Relaxed structures: FeNi3B2

In FeNi3B2, every Ni atom was replaced by Mn or Pt. Each began in the structure of FeNi3B2, and the atoms and the lattice relaxed within its symmetry.

FeNi3B2 (Fmm2), spin-polarized, not the ground state, relaxed in r2SCAN:
{"group": "Fmm2", "cell": {"a": 4.164, "b": 7.189, "c": 6.999}, "sites": [["B", "8b", 0.25, 0.25, 0.4155], ["Fe", "4a", 0, 0, 0.0023], ["Ni", "4a", 0, 0, 0.3339], ["Ni", "8c", 0, 0.1668, 0.6664]]}

FeNi3B2 (Fmm2), spin-polarized, not the ground state, relaxed in HSE06:
{"group": "Fmm2", "cell": {"a": 4.212, "b": 7.236, "c": 6.974}, "sites": [["B", "8b", 0.25, 0.25, 0.4133], ["Fe", "4a", 0, 0, 0.0032], ["Ni", "4a", 0, 0, 0.3357], ["Ni", "8c", 0, 0.1693, 0.6673]]}

FeNi3B2 (Fmm2), spin-polarized, not the ground state, relaxed in HISS:
{"group": "Fmm2", "cell": {"a": 4.207, "b": 7.248, "c": 6.935}, "sites": [["B", "8b", 0.25, 0.25, 0.411], ["Fe", "4a", 0, 0, 0.0051], ["Ni", "4a", 0, 0, 0.3379], ["Ni", "8c", 0, 0.1698, 0.6675]]}

FeMn3B2 (Fmm2), relaxed in PBEsol:
{"group": "Fmm2", "cell": {"a": 4.026, "b": 7.01, "c": 7.175}, "sites": [["B", "8b", 0.25, 0.25, 0.0827], ["Fe", "4a", 0, 0, 0.99], ["Mn", "4a", 0, 0, 0.6775], ["Mn", "8c", 0, 0.1582, 0.3335]]}

FeMn3B2 (Fmm2), relaxed in HSE06:
{"group": "Fmm2", "cell": {"a": 3.97, "b": 6.87, "c": 7.337}, "sites": [["B", "8b", 0.25, 0.25, 0.0815], ["Fe", "4a", 0, 0, 0.9905], ["Mn", "4a", 0, 0, 0.6836], ["Mn", "8c", 0, 0.1612, 0.3314]]}

FeMn3B2 (Fmm2), relaxed in HISS:
{"group": "Fmm2", "cell": {"a": 3.987, "b": 6.819, "c": 7.314}, "sites": [["B", "8b", 0.25, 0.25, 0.081], ["Fe", "4a", 0, 0, 0.9927], ["Mn", "4a", 0, 0, 0.6852], ["Mn", "8c", 0, 0.1665, 0.33]]}

FePt3B2 (Fmm2), spin-polarized, unstable to distortion according to a learned potential, relaxed in r2SCAN:
{"group": "Fmm2", "cell": {"a": 4.908, "b": 7.751, "c": 7.408}, "sites": [["B", "8b", 0.25, 0.25, 0.4182], ["Fe", "4a", 0, 0, 0.9882], ["Pt", "4a", 0, 0, 0.3381], ["Pt", "8c", 0, 0.1758, 0.6687]]}

FePt3B2 (Fmm2), spin-polarized, unstable to distortion according to a learned potential, relaxed in PBEsol:
{"group": "Fmm2", "cell": {"a": 4.796, "b": 7.711, "c": 7.411}, "sites": [["B", "8b", 0.25, 0.25, 0.4198], ["Fe", "4a", 0, 0, 0.9883], ["Pt", "4a", 0, 0, 0.3363], ["Pt", "8c", 0, 0.1735, 0.6679]]}

FePt3B2 (Fmm2), spin-polarized, unstable to distortion according to a learned potential, relaxed in HSE06:
{"group": "Fmm2", "cell": {"a": 4.876, "b": 7.911, "c": 7.359}, "sites": [["B", "8b", 0.25, 0.25, 0.4139], ["Fe", "4a", 0, 0, 0.9931], ["Pt", "4a", 0, 0, 0.3399], ["Pt", "8c", 0, 0.1753, 0.6696]]}

FePt3B2 (Fmm2), spin-polarized, unstable to distortion according to a learned potential, relaxed in HISS:
{"group": "Fmm2", "cell": {"a": 4.836, "b": 7.976, "c": 7.337}, "sites": [["B", "8b", 0.25, 0.25, 0.4116], ["Fe", "4a", 0, 0, 0.9959], ["Pt", "4a", 0, 0, 0.3417], ["Pt", "8c", 0, 0.1748, 0.6696]]}

FePt3B2 (Fmm2), held on the lattice of FeNi3B2, spin-polarized, relaxed in r2SCAN:
{"group": "Fmm2", "cell": {"a": 4.164, "b": 7.19, "c": 6.999}, "sites": [["B", "8b", 0.25, 0.25, 0.4212], ["Fe", "4a", 0, 0, 0.9946], ["Pt", "4a", 0, 0, 0.3299], ["Pt", "8c", 0, 0.1659, 0.6667]]}

FePt3B2 (Fmm2), held on the lattice of FeNi3B2, spin-polarized, relaxed in PBEsol:
{"group": "Fmm2", "cell": {"a": 4.17, "b": 7.026, "c": 6.99}, "sites": [["B", "8b", 0.25, 0.25, 0.4222], ["Fe", "4a", 0, 0, 0.9928], ["Pt", "4a", 0, 0, 0.3298], ["Pt", "8c", 0, 0.1676, 0.6665]]}

FePt3B2 (Fmm2), held on the lattice of FeNi3B2, spin-polarized, relaxed in HSE06:
{"group": "Fmm2", "cell": {"a": 4.212, "b": 7.237, "c": 6.975}, "sites": [["B", "8b", 0.25, 0.25, 0.4205], ["Fe", "4a", 0, 0, 0.9944], ["Pt", "4a", 0, 0, 0.3307], ["Pt", "8c", 0, 0.1662, 0.667]]}

FePt3B2 (Fmm2), held on the lattice of FeNi3B2, spin-polarized, relaxed in HISS:
{"group": "Fmm2", "cell": {"a": 4.207, "b": 7.248, "c": 6.935}, "sites": [["B", "8b", 0.25, 0.25, 0.4203], ["Fe", "4a", 0, 0, 0.9938], ["Pt", "4a", 0, 0, 0.3314], ["Pt", "8c", 0, 0.1661, 0.6672]]}
